Crystal record: ZrTi2VS8 (P2/m)

This crystal was derived from HfTi2VO8 (P2/m; itself made from TiO2 by substitution) by replacing O by S, then replacing Hf by Zr.

How was it computed?
Quantum ESPRESSO relaxed the cell in PBEsol, with GBRV 1.5 ultrasoft PBEsol pseudopotentials, cutoffs of 45 Ry for the orbitals and 360 Ry for the density, and Gaussian smearing of 0.1 eV. A copy was also relaxed with the machine-learned potential SevenNet-0.

Computing times, on virtual CPUs of a shared server
Method | k-points | Work | Runs | Total CPU time
PBEsol (Quantum ESPRESSO) | 6×9×3 | 3 cells of 12 atoms, relaxed | 25 | 18 h
SevenNet-0 | n/a | 3 cells of 12 atoms, relaxed, some with phonons and elastic constants | 137 | 0.8 min
This crystal was computed as one of a series. A total includes any relaxation, mostly from another method's geometry, and further runs for band edges, spin states, other properties or references, whose cells and meshes can differ.

The formation energy's elemental references include the S8 molecule. The density of states is a broadened average over interpolated bands, and can be 20% or more from the value at the Fermi level itself. The spins were started parallel, and another order may lie lower.

What does the calculation predict?
Property | PBEsol | SevenNet-0
Formation energy (eV/atom) | −1.186 | −1.101
Spin moment per atom (μB) | 0.07 | n/a
Volume per atom (Å³) | 18.41 | 19.71
Bulk modulus (GPa) | n/a | 52
Density of states within 0.4 eV of E_F (states/eV per atom) | 0.35 | n/a

It has no band gap in PBEsol, and the states at the Fermi level are mainly V d, S p and Ti d.

What is known of its stability?
At 0 K, SevenNet-0 finds it unstable, with imaginary vibration in a supercell of 24 atoms (down to 107i cm⁻¹).

Where are the atoms?
The crystal is monoclinic, P2/m (No. 10), with a = 5.352 Å, b = 3.368 Å, c = 12.254 Å, β = 90.4°. Its sites are S 2n (0.243, 1/2, 0.6622), 2m (0.726, 0, 0.0862), 2m (0.251, 0, 0.4271), 2n (0.239, 1/2, 0.1851); Ti 2m (0.499, 0, 0.2587); V 1f (0, 1/2, 1/2); Zr 1b (0, 1/2, 0).